Relaxed structures: KCrS2

Biaxial strain was applied to KCrS2 in the (0001) plane. Positive strain is tensile. The atoms and the rest of the lattice relaxed, so that the only stress is the imposed one.

KCrS2 (R-3m), -1.2% biaxial strain in the (0001) plane, spin-polarized, relaxed in r2SCAN (VASP):
{"group": "R-3m", "cell": {"a": 3.604, "c": 21.41}, "sites": [["Cr", "3a", 0, 0, 0], ["K", "3b", 0, 0, 0.5], ["S", "6c", 0, 0, 0.2738]]}

KCrS2 (R-3m), -1.2% biaxial strain in the (0001) plane, spin-polarized, relaxed in PBEsol (GPAW):
{"group": "R-3m", "cell": {"a": 3.566, "c": 21.036}, "sites": [["Cr", "3a", 0, 0, 0], ["K", "3b", 0, 0, 0.5], ["S", "6c", 0, 0, 0.2742]]}

KCrS2 (R-3m), -2.4% biaxial strain in the (0001) plane, spin-polarized, relaxed in r2SCAN (VASP):
{"group": "R-3m", "cell": {"a": 3.56, "c": 21.569}, "sites": [["Cr", "3a", 0, 0, 0], ["K", "3b", 0, 0, 0.5], ["S", "6c", 0, 0, 0.2735]]}

KCrS2 (R-3m), -2.4% biaxial strain in the (0001) plane, spin-polarized, relaxed in PBEsol (GPAW):
{"group": "R-3m", "cell": {"a": 3.523, "c": 21.211}, "sites": [["Cr", "3a", 0, 0, 0], ["K", "3b", 0, 0, 0.5], ["S", "6c", 0, 0, 0.2739]]}

KCrS2 (R-3m), -3.6% biaxial strain in the (0001) plane, spin-polarized, relaxed in r2SCAN (VASP):
{"group": "R-3m", "cell": {"a": 3.517, "c": 21.731}, "sites": [["Cr", "3a", 0, 0, 0], ["K", "3b", 0, 0, 0.5], ["S", "6c", 0, 0, 0.2732]]}

KCrS2 (R-3m), -3.6% biaxial strain in the (0001) plane, spin-polarized, relaxed in PBEsol (GPAW):
{"group": "R-3m", "cell": {"a": 3.479, "c": 21.389}, "sites": [["Cr", "3a", 0, 0, 0], ["K", "3b", 0, 0, 0.5], ["S", "6c", 0, 0, 0.2735]]}

KCrS2 (R-3m), -3.6% biaxial strain in the (0001) plane, other dimensions held, spin-polarized, relaxed in r2SCAN (VASP):
{"group": "R-3m", "cell": {"a": 3.517, "c": 21.251}, "sites": [["Cr", "3a", 0, 0, 0], ["K", "3b", 0, 0, 0.5], ["S", "6c", 0, 0, 0.2727]]}

KCrS2 (R-3m), -3.6% biaxial strain in the (0001) plane, other dimensions held, spin-polarized, relaxed in PBEsol (GPAW):
{"group": "R-3m", "cell": {"a": 3.479, "c": 20.861}, "sites": [["Cr", "3a", 0, 0, 0], ["K", "3b", 0, 0, 0.5], ["S", "6c", 0, 0, 0.2729]]}
